Pd3In (Pmmn)

Pd3In was built from Cu3Sn (Pmmn) by replacing Cu by Pd, then replacing Sn by In.

Structure relaxed by r2SCAN in our DFT code. Relaxed separately: the hybrid HSE06 (our DFT code), PBEsol (our DFT code) and the machine-learned potential PET-MAD-S 1.6.

Computing times, on virtual CPUs of a shared Intel Xeon server
Method | k-points | One run
r2SCAN (our DFT code) | 8×7×8 | 3 min on 1 CPU
r2SCAN (VASP) | 8×7×8 | not given
PBEsol (our DFT code) | 8×7×8 | 1.9 min on 1 CPU
r2SCAN+rVV10 (our DFT code) | 8×7×8 | 94 s on 1 CPU
r2SCAN-L (VASP) | 8×7×8 | not given
HSE06 (our DFT code) | 7×6×7 | 70 s on 8 CPUs
PET-MAD-S 1.6 | n/a | under 1 s on 1 CPU
One run is the wall time to compute the 8-atom cell from scratch, at fixed geometry with those k-points, plus any analysis of its bands, orbitals and charges, which differs between methods.

HSE06 tends to make a metal's bands too wide and its moments too large, so a GGA is often nearer to measurement. The density of states is a broadened average over interpolated bands, and can be 20% or more from the value at the Fermi level itself.

The crystal is orthorhombic (Pmmn). Its primitive cell in extended XYZ format, in Å:
8
Lattice="4.6139 0 0 0 5.8108 0 0 0 4.7719" pbc="T T T"
Pd 2.307 2.905 0.883
Pd 0 0 3.889
Pd 2.307 4.368 3.249
Pd 0 4.349 1.523
Pd 2.307 1.443 3.249
Pd 0 1.462 1.523
In 2.307 0 0.862
In 0 2.905 3.91

Formation energy (eV/atom): r2SCAN gives −0.495, HSE06 gives −0.635, PBEsol gives −0.456, PET-MAD-S 1.6 gives −0.495
Volume per atom (Å³): r2SCAN gives 15.99, HSE06 gives 16.04, PBEsol gives 15.65, PET-MAD-S 1.6 gives 16.04
Bulk modulus (GPa): HSE06 gives 153, PBEsol gives 173, PET-MAD-S 1.6 gives 139
Density of states at E_F (states/eV per atom): r2SCAN gives 0.35, HSE06 gives 0.27, PBEsol gives 0.41
Shear modulus (GPa): HSE06 gives 39, PBEsol gives 47, PET-MAD-S 1.6 gives 32
Debye temperature from elasticity (K): HSE06 gives 249, PBEsol gives 272, PET-MAD-S 1.6 gives 225
Highest phonon at Γ (cm⁻¹): r2SCAN gives 202, HSE06 gives 200, PBEsol gives 211, PET-MAD-S 1.6 gives 200

It has no band gap in r2SCAN, and the states at the Fermi level are mainly Pd d. It has none in HSE06 either.

At 0 K, r2SCAN finds no imaginary vibration at the zone centre.